Orthorhombic Rb2EuIn7 from first principles

The starting structure is that of K2SrIn7 (Cmcm), with Sr replaced by Eu, and K replaced by Rb.

VASP relaxed the atoms and the lattice in PBE+U, with PBE PAW potentials (Rb_sv, In_d, Eu), a 520 eV cutoff, Gaussian smearing of 0.1 eV, U = 6 eV on Eu f and 6×6×1 k-points along the computed cell's own vectors. The spins are collinear and spin–orbit coupling is left out, so no moment has an orbital part. An atom's moment is the part within a sphere round it, so the atoms' moments needn't add up to the cell's. In a test, a search of spin orders like the one below ended with antiparallel spins for three in four known antiferromagnets, and with parallel ones for seven in eight ferromagnets.

Computing times, on virtual CPUs of a shared Intel Xeon server
Method | k-points | Work | Runs | Total CPU time
PBE+U (VASP) | 6×6×1 | 1 cell of 20 atoms, relaxed | 6 | 18 h
A total includes any relaxation, mostly from another method's geometry, and further runs for band edges, spin states, other properties or references, whose cells and meshes can differ.

The PBE+U formation energy is against the pure elements, each relaxed by the same method, and has no fitted corrections. In a test on known compounds, such values lay typically 0.05 eV per atom from measured enthalpies, and over 0.18 in one case of ten. It doesn't show whether the crystal is stable against other compounds.

The crystal is orthorhombic (Cmcm). Its 20-atom cell in POSCAR format:
Rb2EuIn7
1.0
2.58 -6.1337 0
2.58 6.1337 0
0 0 20.4122
Rb In Eu
4 14 2
Direct
0.8319 0.1681 0.4505
0.1681 0.8319 0.9505
0.1681 0.8319 0.5495
0.8319 0.1681 0.0495
0.1111 0.8889 0.365
0.8889 0.1111 0.865
0.8889 0.1111 0.635
0.1111 0.8889 0.135
0.5332 0.4668 0.4242
0.4668 0.5332 0.9242
0.4668 0.5332 0.5758
0.5332 0.4668 0.0758
0.0583 0.9417 0.75
0.9417 0.0583 0.25
0.35 0.65 0.324
0.65 0.35 0.824
0.65 0.35 0.676
0.35 0.65 0.176
0.3534 0.6466 0.75
0.6466 0.3534 0.25

Spin moments in μB, in the same order of atoms:
PBE+U: 0.00 0.00 0.00 0.00 0.00 0.00 0.00 0.00 0.00 0.00 0.00 0.00 0.00 0.00 0.00 0.00 0.00 0.00 6.76 −6.76

Property | Method and value
Net spin moment of the 20-atom cell | PBE+U gives 0.00 μB
Formation energy | PBE+U gives −0.237 eV/atom
Volume | PBE+U gives 32.30 Å³ per atom

In PBE+U the state given has antiparallel spins that cancel, and no gap or one of under 0.1 eV. Its spins started with sizes of 7 μB on Eu. The crystal was first relaxed from a start with parallel spins, and one other pattern of signs was then tried at that geometry. That lay 2 meV per atom of Eu below the first state, so it was relaxed in its turn and is the one given. The first had parallel spins, with a net moment of 14.11 μB for this cell. So small a difference leaves the true order open. The relaxation kept the symmetry of the atoms and their starting spins. Any distortions of under 0.02 Å were then averaged out.